Computed properties of BeZn3S4 (I-42m)

BeZn3S4 was built from BeZn3Te4 (I-42m) by replacing Te by S.

r2SCAN: meta-GGA DFT (our DFT code), gave the structure
HSE06: hybrid DFT (VASP), at the r2SCAN geometry
PBEsol: plane-wave DFT (VASP), relaxed for itself

Computing times, on virtual CPUs of a shared AMD EPYC server
Method | k-points | One run
r2SCAN (our DFT code) | 6×6×6 | 43 s on 1 CPU
PBEsol (VASP) | 6×6×6 | not given
GLLB-SC (GPAW) | 6×6×6 | not given
HSE06 (VASP) | 3×3×3 | not given
DD-r2SCANH+SOC (our DFT code) | 3×3×3 | 2.9 min on 2 CPUs
One run is the wall time to compute the 8-atom cell from scratch, at fixed geometry with those k-points, plus any analysis of its bands, orbitals and charges, which differs between methods. One run of DD-r2SCANH+SOC (our DFT code) leaves out the run for its permittivity.

The formation energy's elemental references include the S8 molecule. For the thermal conductivity, force constants were fitted to randomly displaced supercells, with k-meshes of their own, for the phonons' Boltzmann equation with three-phonon, four-phonon and isotope scattering. The crystal is perfect, ordered and at its 0 K volume, and conduction and scattering by electrons are left out. With r2SCAN or PBEsol, half of about 90 measured crystals came within a fifth and nine in ten within a factor of 2, not counting the softest and most anharmonic, for which no value is given. A random alloy can conduct several times less than an ordered one, and tens of times less if its masses differ widely. A learned potential lacks long-range dipole forces, and is typically 10 to 25% from DFT.

Tetragonal, I-42m (No. 121), with a = 5.262 Å, c = 10.484 Å
Be 2b (0, 0, 1/2)
Zn 2a (0, 0, 0), 4d (0, 1/2, 1/4)
S 8i (0.267, 0.267, 0.1180)

At 0 K, r2SCAN finds no imaginary vibration at the zone centre.

Property | r2SCAN | HSE06 | PBEsol
Band gap (eV) | 3.37 | 4.02 | 2.75
Formation energy (eV/atom) | −1.048 | n/a | −0.876
Volume per atom (Å³) | 18.15 | n/a | 17.83
Mean lattice thermal conductivity at 300 K (W/(m K)) | 18.6 | n/a | 18.8

In r2SCAN the gap is direct; the valence edge is mainly S p; the conduction edge is mainly Zn s and S s.